Relaxed structures: VIr3

In VIr3, one Ir atom in 24 was replaced by Cu or Au. All runs used one cell of 32 atoms, in which the atoms and the lattice relaxed.

VIr3 (Pm-3m), relaxed in SG4 (VASP):
{"group": "Pm-3m", "cell": {"a": 3.795}, "sites": [["Ir", "3c", 0, 0.5, 0.5], ["V", "1a", 0, 0, 0]]}

Cu substituting for Ir in VIr3 (Pm-3m), 1 in 24, relaxed in r2SCAN (our DFT code):
{"group": "P4/mmm", "cell": {"a": 7.628, "c": 7.568}, "sites": [["Cu", "1a", 0, 0, 0], ["Ir", "1b", 0, 0, 0.5], ["Ir", "1c", 0.5, 0.5, 0], ["Ir", "1d", 0.5, 0.5, 0.5], ["Ir", "2e", 0, 0.5, 0.5], ["Ir", "2f", 0, 0.5, 0], ["Ir", "8s", 0, 0.2494, 0.2493], ["Ir", "8t", 0.2504, 0.5, 0.2498], ["V", "4j", 0.2516, 0.2516, 0], ["V", "4k", 0.2499, 0.2499, 0.5]]}

Cu substituting for Ir in VIr3 (Pm-3m), 1 in 24, relaxed in PBEsol (our DFT code):
{"group": "P4/mmm", "cell": {"a": 7.595, "c": 7.542}, "sites": [["Cu", "1a", 0, 0, 0], ["Ir", "1b", 0, 0, 0.5], ["Ir", "1c", 0.5, 0.5, 0], ["Ir", "1d", 0.5, 0.5, 0.5], ["Ir", "2e", 0, 0.5, 0.5], ["Ir", "2f", 0, 0.5, 0], ["Ir", "8s", 0, 0.2494, 0.2493], ["Ir", "8t", 0.2504, 0.5, 0.2498], ["V", "4j", 0.2514, 0.2514, 0], ["V", "4k", 0.2499, 0.2499, 0.5]]}

Cu substituting for Ir in VIr3 (Pm-3m), 1 in 24, relaxed in SG4 (VASP):
{"group": "P4/mmm", "cell": {"a": 7.597, "c": 7.544}, "sites": [["Cu", "1a", 0, 0, 0], ["Ir", "1b", 0, 0, 0.5], ["Ir", "1c", 0.5, 0.5, 0], ["Ir", "1d", 0.5, 0.5, 0.5], ["Ir", "2e", 0, 0.5, 0.5], ["Ir", "2f", 0, 0.5, 0], ["Ir", "8s", 0, 0.2494, 0.2494], ["Ir", "8t", 0.2504, 0.5, 0.2498], ["V", "4j", 0.2514, 0.2514, 0], ["V", "4k", 0.2499, 0.2499, 0.5]]}

Au substituting for Ir in VIr3 (Pm-3m), 1 in 24, relaxed in r2SCAN (our DFT code):
{"group": "P4/mmm", "cell": {"a": 7.645, "c": 7.615}, "sites": [["Au", "1a", 0, 0, 0], ["Ir", "1b", 0, 0, 0.5], ["Ir", "1c", 0.5, 0.5, 0], ["Ir", "1d", 0.5, 0.5, 0.5], ["Ir", "2e", 0, 0.5, 0.5], ["Ir", "2f", 0, 0.5, 0], ["Ir", "8s", 0, 0.252, 0.2541], ["Ir", "8t", 0.2504, 0.5, 0.249], ["V", "4j", 0.2562, 0.2562, 0], ["V", "4k", 0.2489, 0.2489, 0.5]]}

Au substituting for Ir in VIr3 (Pm-3m), 1 in 24, relaxed in PBEsol (our DFT code):
{"group": "P4/mmm", "cell": {"a": 7.612, "c": 7.587}, "sites": [["Au", "1a", 0, 0, 0], ["Ir", "1b", 0, 0, 0.5], ["Ir", "1c", 0.5, 0.5, 0], ["Ir", "1d", 0.5, 0.5, 0.5], ["Ir", "2e", 0, 0.5, 0.5], ["Ir", "2f", 0, 0.5, 0], ["Ir", "8s", 0, 0.2519, 0.2538], ["Ir", "8t", 0.2504, 0.5, 0.2491], ["V", "4j", 0.2558, 0.2558, 0], ["V", "4k", 0.249, 0.249, 0.5]]}

Au substituting for Ir in VIr3 (Pm-3m), 1 in 24, relaxed in SG4 (VASP):
{"group": "P4/mmm", "cell": {"a": 7.613, "c": 7.586}, "sites": [["Au", "1a", 0, 0, 0], ["Ir", "1b", 0, 0, 0.5], ["Ir", "1c", 0.5, 0.5, 0], ["Ir", "1d", 0.5, 0.5, 0.5], ["Ir", "2e", 0, 0.5, 0.5], ["Ir", "2f", 0, 0.5, 0], ["Ir", "8s", 0, 0.2518, 0.2535], ["Ir", "8t", 0.2504, 0.5, 0.2492], ["V", "4j", 0.2556, 0.2556, 0], ["V", "4k", 0.2491, 0.2491, 0.5]]}
